Computed properties of Zn3CdGa2N2O4 (P1)

This crystal was built from Zn2GaNO2 (Cmc21) by replacing 25% of the Zn by Cd in an ordered pattern.

HSE06: hybrid DFT (VASP), gave the structure
r2SCAN: meta-GGA DFT (VASP), relaxed for itself
SevenNet-l3i5: machine-learned potential, relaxed for itself

Computing times, on virtual CPUs of a shared Intel Xeon server
Method | k-points | One run
HSE06 (VASP) | 3×3×3 | 16 min on 16 CPUs
r2SCAN (VASP) | 6×6×5 | 4.8 min on 16 CPUs
rMS-RPBEl (VASP) | 6×6×5 | 6.6 min on 8 CPUs
SevenNet-l3i5 | n/a | 1.3 s on 1 CPU
One run is the wall time to compute the 12-atom cell from scratch, at fixed geometry with those k-points, plus any analysis of its bands, orbitals and charges, which differs between methods. Semilocal runs correct the energies, forces and stresses of HSE06 (VASP) for a coarse k-mesh, and a single run's time leaves them out.

The HSE06 k-mesh is coarse, which can put its gap about 0.05 eV off.

The crystal is triclinic, P1 (No. 1), with a = 5.320 Å, b = 5.660 Å, c = 5.702 Å, α = 60.6°, β = 89.9°, γ = 89.6°. Its sites are N (0.140, 0.628, 0.343), (0.639, 0.345, 0.654); O (0.575, 0.986, 0.333), (0.119, 0.011, 0.696), (0.614, 0.666, 0.016), (0.119, 0.361, 0.958); Cd (0.003, 0.994, 0.332); Zn (0.500, 0.010, 0.675), (0.999, 0.667, 0.011), (0.500, 0.339, 0.981); Ga (0.493, 0.647, 0.345), (0.995, 0.345, 0.655).

At 0 K, SevenNet-l3i5 finds no imaginary vibration in a supercell of 24 atoms. Its HSE06 energy of mixing from Zn2GaNO2 and Cd2GaNO2 in the Cmc21 structure is +9 meV/atom.

Property | HSE06 | r2SCAN | SevenNet-l3i5
Band gap (eV) | 2.20 | 1.18 | n/a
Formation energy (eV/atom) | −1.134 | −1.239 | −1.050
Volume per atom (Å³) | 12.46 | 12.40 | 12.86
Bulk modulus (GPa) | n/a | n/a | 132
Harmonic-mean electron mass (m_e) | n/a | 0.161 | n/a
Harmonic-mean hole mass (m_e) | n/a | 0.52 | n/a

In HSE06 the gap is direct; the valence edge is mainly N p and O p.